Relaxed structures: V5Pt

In V5Pt, a fraction x of the Pt atoms was replaced by Ni. Every composition used one cell of 12 atoms with 2 of these sites, and the atoms and the lattice relaxed.

V5Pt (P-1), relaxed in r2SCAN:
{"group": "P-1", "cell": {"a": 3.054, "b": 4.94, "c": 5.927, "alpha": 72.4, "beta": 89.97, "gamma": 72.01}, "sites": [["Pt", "1b", 0, 0, 0.5], ["V", "1a", 0, 0, 0], ["V", "2i", 0.3273, 0.3456, 0.6714], ["V", "2i", 0.332, 0.3359, 0.1573]]}

V5Pt (P-1), relaxed in PBEsol:
{"group": "P-1", "cell": {"a": 3.036, "b": 4.901, "c": 5.89, "alpha": 72.53, "beta": 89.96, "gamma": 71.96}, "sites": [["Pt", "1b", 0, 0, 0.5], ["V", "1a", 0, 0, 0], ["V", "2i", 0.3267, 0.3467, 0.6718], ["V", "2i", 0.3321, 0.336, 0.1568]]}

V5Pt (P-1), relaxed in HSE06:
{"group": "P-1", "cell": {"a": 3.026, "b": 4.924, "c": 5.904, "alpha": 72.32, "beta": 89.95, "gamma": 72.15}, "sites": [["Pt", "1b", 0, 0, 0.5], ["V", "1a", 0, 0, 0], ["V", "2i", 0.3268, 0.3469, 0.671], ["V", "2i", 0.3324, 0.3352, 0.1566]]}

V5Pt (P-1), relaxed in HSE12:
{"group": "P-1", "cell": {"a": 3.014, "b": 4.923, "c": 5.896, "alpha": 72.25, "beta": 89.97, "gamma": 72.21}, "sites": [["Pt", "1b", 0, 0, 0.5], ["V", "1a", 0, 0, 0], ["V", "2i", 0.3267, 0.3471, 0.6708], ["V", "2i", 0.3327, 0.3346, 0.1565]]}

V10NiPt (P-1), relaxed in PBEsol:
{"group": "P-1", "cell": {"a": 4.867, "b": 6.018, "c": 6.372, "alpha": 103.61, "beta": 109.98, "gamma": 108.02}, "sites": [["Ni", "1f", 0.5, 0, 0.5], ["Pt", "1h", 0.5, 0.5, 0.5], ["V", "2i", 0.0004, 0.7503, 0.0007], ["V", "2i", 0.0132, 0.9248, 0.6703], ["V", "2i", 0.014, 0.4169, 0.6698], ["V", "2i", 0.4926, 0.6675, 0.1599], ["V", "2i", 0.4942, 0.1596, 0.1609]]}

V10NiPt (P-1), relaxed in HSE06:
{"group": "P-1", "cell": {"a": 4.892, "b": 6.01, "c": 6.369, "alpha": 103.62, "beta": 109.94, "gamma": 107.91}, "sites": [["Ni", "1f", 0.5, 0, 0.5], ["Pt", "1h", 0.5, 0.5, 0.5], ["V", "2i", 0.0006, 0.7504, 0.0011], ["V", "2i", 0.0136, 0.9239, 0.6696], ["V", "2i", 0.0146, 0.4178, 0.6697], ["V", "2i", 0.4921, 0.6668, 0.1597], ["V", "2i", 0.4924, 0.1593, 0.1597]]}

V10NiPt (P-1), relaxed in HSE12:
{"group": "P-1", "cell": {"a": 4.888, "b": 5.993, "c": 6.356, "alpha": 103.63, "beta": 109.99, "gamma": 107.84}, "sites": [["Ni", "1f", 0.5, 0, 0.5], ["Pt", "1h", 0.5, 0.5, 0.5], ["V", "2i", 0.0005, 0.7505, 0.0014], ["V", "2i", 0.014, 0.9237, 0.6695], ["V", "2i", 0.015, 0.4179, 0.6697], ["V", "2i", 0.4912, 0.6665, 0.1596], ["V", "2i", 0.4913, 0.1591, 0.1594]]}

V5Ni (P-1), relaxed in r2SCAN:
{"group": "P-1", "cell": {"a": 3.014, "b": 4.861, "c": 5.786, "alpha": 72.29, "beta": 89.99, "gamma": 71.94}, "sites": [["Ni", "1b", 0, 0, 0.5], ["V", "1a", 0, 0, 0], ["V", "2i", 0.33, 0.3396, 0.6679], ["V", "2i", 0.3354, 0.3291, 0.1649]]}

V5Ni (P-1), relaxed in PBEsol:
{"group": "P-1", "cell": {"a": 2.995, "b": 4.824, "c": 5.749, "alpha": 72.46, "beta": 90.0, "gamma": 71.94}, "sites": [["Ni", "1b", 0, 0, 0.5], ["V", "1a", 0, 0, 0], ["V", "2i", 0.3304, 0.3399, 0.6682], ["V", "2i", 0.3352, 0.3295, 0.1647]]}

V5Ni (P-1), relaxed in HSE06:
{"group": "P-1", "cell": {"a": 2.991, "b": 4.85, "c": 5.766, "alpha": 107.81, "beta": 90.1, "gamma": 107.91}, "sites": [["Ni", "1b", 0, 0, 0.5], ["V", "1a", 0, 0, 0], ["V", "2i", 0.329, 0.6579, 0.6685], ["V", "2i", 0.3357, 0.6713, 0.1634]]}
